Relaxed structures: Pd5Sn

In Pd5Sn, one Pd atom in 20 (next to 10 Pd and 2 Sn) was replaced by Li or Au. All runs used one cell of 24 atoms, in which the atoms and the lattice relaxed.

Pd5Sn (R32), relaxed in HISS:
{"group": "R32", "cell": {"a": 4.829, "c": 13.847}, "sites": [["Pd", "6c", 0, 0, 0.1653], ["Pd", "9d", 0, 0.6656, 0], ["Sn", "3b", 0, 0, 0.5]]}

Li substituting for Pd (next to 10 Pd and 2 Sn) in Pd5Sn (R32), 1 in 20, relaxed in r2SCAN:
24
Lattice="-4.8371 2.8138 -4.6397 0 -5.5428 -4.5886 -4.8371 -2.8138 4.6397" pbc="T T T"
Pd -4.835 -2.732 -6.909
Pd -6.443 -5.538 -4.582
Pd -8.861 -4.16 -4.601
Pd -4.037 -4.113 -4.586
Pd -6.423 -2.733 -4.579
Li -3.977 -1.364 -4.614
Pd -6.423 0.004 -4.65
Pd -4.037 1.384 -4.643
Pd -4.845 -5.556 -2.292
Pd -2.418 -4.177 -2.282
Pd -7.285 -4.146 -2.255
Sn -4.854 -2.79 -2.252
Pd -7.255 -1.365 -2.307
Pd -2.448 -1.397 -2.334
Pd -4.835 0.004 -2.32
Sn -7.244 1.407 -2.32
Sn -2.434 1.407 -2.32
Pd -6.463 -5.565 0.011
Pd -4.016 -4.178 0.026
Pd -6.463 -2.791 0.04
Pd -4.024 -1.383 0.013
Pd -1.606 -0.005 -0.007
Sn -4.854 -5.566 2.303
Pd -4.845 -2.801 2.343

Li substituting for Pd (next to 10 Pd and 2 Sn) in Pd5Sn (R32), 1 in 20, relaxed in PBEsol:
24
Lattice="-4.8016 2.7899 -4.6009 0 -5.5088 -4.5581 -4.8016 -2.7899 4.6009" pbc="T T T"
Pd -4.8 -2.721 -6.855
Pd -6.393 -5.504 -4.552
Pd -8.799 -4.138 -4.568
Pd -4.009 -4.099 -4.556
Li -3.949 -1.359 -4.58
Pd -6.384 0 -4.61
Pd -4.009 1.38 -4.603
Pd -6.384 -2.719 -4.549
Pd -4.808 -5.52 -2.275
Pd -2.401 -4.148 -2.271
Pd -7.202 -1.36 -2.287
Pd -2.425 -1.388 -2.313
Pd -4.8 0.002 -2.304
Sn -7.192 1.395 -2.3
Sn -2.416 1.395 -2.3
Pd -7.226 -4.12 -2.245
Sn -4.816 -2.77 -2.245
Pd -6.415 -5.526 0.008
Pd -3.985 -4.149 0.021
Pd -6.415 -2.773 0.035
Pd -3.998 -1.371 0.01
Pd -1.592 -0.004 -0.006
Sn -4.816 -5.529 2.288
Pd -4.808 -2.778 2.318

Li substituting for Pd (next to 10 Pd and 2 Sn) in Pd5Sn (R32), 1 in 20, relaxed in HSE06:
24
Lattice="-4.8415 2.8163 -4.6454 0 -5.5242 -4.58 -4.8415 -2.8163 4.6454" pbc="T T T"
Pd -4.842 -2.713 -6.911
Pd -6.416 0.013 -4.659
Pd -6.451 -5.518 -4.571
Pd -8.86 -4.141 -4.597
Pd -4.034 -4.084 -4.578
Pd -6.416 -2.721 -4.567
Li -3.973 -1.354 -4.613
Pd -4.034 1.376 -4.647
Pd -4.855 -5.54 -2.29
Pd -2.425 -4.172 -2.272
Pd -7.266 -1.352 -2.308
Pd -2.462 -1.395 -2.339
Pd -4.842 0.005 -2.315
Sn -7.253 1.408 -2.323
Sn -2.44 1.408 -2.323
Pd -7.304 -4.129 -2.241
Sn -4.869 -2.79 -2.23
Pd -6.462 -5.559 0.015
Pd -4.016 -4.17 0.033
Pd -4.019 -1.383 0.018
Pd -1.61 -0.006 -0.009
Pd -6.462 -2.782 0.05
Sn -4.869 -5.55 2.296
Pd -4.855 -2.8 2.355

Li substituting for Pd (next to 10 Pd and 2 Sn) in Pd5Sn (R32), 1 in 20, relaxed in HISS:
24
Lattice="-4.8463 2.8108 -4.6408 0 -5.5019 -4.5685 -4.8463 -2.8108 4.6408" pbc="T T T"
Pd -4.853 -2.696 -6.902
Pd -6.411 0.018 -4.658
Pd -6.456 -5.495 -4.559
Pd -8.859 -4.121 -4.59
Pd -4.03 -4.057 -4.568
Pd -6.411 -2.709 -4.551
Li -3.971 -1.346 -4.605
Pd -4.03 1.366 -4.641
Pd -4.868 -5.518 -2.285
Pd -2.433 -4.161 -2.264
Pd -2.476 -1.39 -2.338
Pd -7.28 -1.341 -2.305
Pd -4.853 0.005 -2.307
Sn -7.265 1.405 -2.32
Sn -2.448 1.405 -2.32
Pd -7.322 -4.112 -2.231
Sn -4.884 -2.785 -2.214
Pd -6.46 -5.543 0.018
Pd -4.015 -4.156 0.036
Pd -4.013 -1.381 0.021
Pd -1.609 -0.007 -0.01
Pd -6.46 -2.77 0.054
Sn -4.884 -5.528 2.286
Pd -4.868 -2.795 2.357

Au substituting for Pd (next to 10 Pd and 2 Sn) in Pd5Sn (R32), 1 in 20, relaxed in r2SCAN:
24
Lattice="-4.8469 2.8191 -4.6599 0 -5.5726 -4.6204 -4.8469 -2.8191 4.6599" pbc="T T T"
Pd -4.851 -2.76 -6.98
Pd -6.455 -5.571 -4.617
Pd -8.882 -4.18 -4.636
Pd -4.04 -4.181 -4.62
Pd -6.464 -2.776 -4.626
Au -4.025 -1.377 -4.64
Pd -4.847 -5.587 -2.311
Pd -7.28 -4.18 -2.303
Pd -2.423 -4.189 -2.294
Sn -4.866 -2.817 -2.254
Pd -7.27 -1.384 -2.326
Pd -2.433 -1.392 -2.317
Pd -4.851 0.007 -2.3
Sn -7.265 1.41 -2.33
Sn -2.428 1.41 -2.33
Pd -6.456 -5.602 0.01
Pd -4.022 -4.196 0.02
Pd -6.456 -2.79 0.03
Pd -1.617 -2.797 0.005
Pd -8.887 -1.391 0
Pd -4.035 -1.393 0.016
Pd -1.608 -0.002 -0.004
Sn -4.866 -5.574 2.293
Pd -4.847 -2.805 2.351

Au substituting for Pd (next to 10 Pd and 2 Sn) in Pd5Sn (R32), 1 in 20, relaxed in PBEsol:
24
Lattice="-4.8106 2.7972 -4.6226 0 -5.5343 -4.5865 -4.8106 -2.7972 4.6226" pbc="T T T"
Pd -4.814 -2.744 -6.923
Pd -6.404 -5.533 -4.583
Pd -4.012 -4.157 -4.585
Pd -6.419 -2.755 -4.592
Au -3.993 -1.369 -4.605
Pd -4.81 -5.548 -2.292
Pd -7.223 -4.151 -2.29
Pd -2.404 -4.159 -2.281
Pd -7.215 -1.375 -2.305
Pd -2.413 -1.383 -2.296
Pd -4.814 0.007 -2.286
Sn -7.21 1.399 -2.311
Sn -2.41 1.399 -2.311
Sn -4.827 -2.796 -2.242
Pd -4.007 -6.952 0.022
Pd -6.409 -5.558 0.009
Pd -3.989 -4.166 0.018
Pd -6.409 -2.773 0.027
Pd -1.609 -2.779 0.005
Pd -8.823 -1.377 -0.001
Pd -4.007 -1.38 0.014
Pd -1.594 -0.001 -0.003
Sn -4.827 -5.536 2.278
Pd -4.81 -2.783 2.328

Au substituting for Pd (next to 10 Pd and 2 Sn) in Pd5Sn (R32), 1 in 20, relaxed in HSE06:
24
Lattice="-4.8459 2.822 -4.659 0 -5.5655 -4.6117 -4.8459 -2.822 4.659" pbc="T T T"
Pd -4.849 -2.751 -6.975
Pd -6.459 -5.564 -4.607
Pd -8.877 -4.17 -4.629
Pd -4.036 -4.166 -4.611
Pd -6.457 -2.774 -4.618
Au -4.029 -1.372 -4.635
Pd -4.847 -5.582 -2.309
Pd -7.281 -4.174 -2.29
Pd -2.421 -4.186 -2.284
Pd -7.267 -1.379 -2.328
Pd -2.435 -1.391 -2.321
Pd -4.849 0.008 -2.296
Sn -7.263 1.411 -2.33
Sn -2.428 1.411 -2.33
Sn -4.867 -2.818 -2.241
Pd -6.454 -5.602 0.012
Pd -4.025 -4.194 0.024
Pd -6.454 -2.785 0.035
Pd -1.612 -2.791 0.006
Pd -8.882 -1.399 0
Pd -4.031 -1.396 0.017
Pd -1.613 -0.002 -0.004
Sn -4.867 -5.57 2.289
Pd -4.847 -2.805 2.357

Au substituting for Pd (next to 10 Pd and 2 Sn) in Pd5Sn (R32), 1 in 20, relaxed in HISS:
24
Lattice="-4.8424 2.8177 -4.6499 0 -5.5556 -4.6019 -4.8424 -2.8177 4.6499" pbc="T T T"
Pd -4.846 -2.745 -6.962
Pd -6.456 -5.554 -4.597
Pd -8.867 -4.159 -4.62
Pd -4.03 -4.154 -4.602
Pd -6.448 -2.771 -4.608
Au -4.028 -1.369 -4.626
Pd -4.845 -5.572 -2.306
Pd -7.278 -4.167 -2.282
Pd -2.42 -4.18 -2.277
Pd -7.263 -1.375 -2.325
Pd -2.436 -1.389 -2.32
Pd -4.846 0.007 -2.29
Sn -7.259 1.409 -2.325
Sn -2.427 1.409 -2.325
Sn -4.865 -2.815 -2.234
Pd -6.448 -5.595 0.012
Pd -4.024 -4.187 0.024
Pd -6.448 -2.779 0.036
Pd -1.606 -2.784 0.006
Pd -8.872 -1.401 0.001
Pd -4.025 -1.397 0.018
Pd -1.614 -0.002 -0.004
Sn -4.865 -5.559 2.282
Pd -4.845 -2.801 2.354
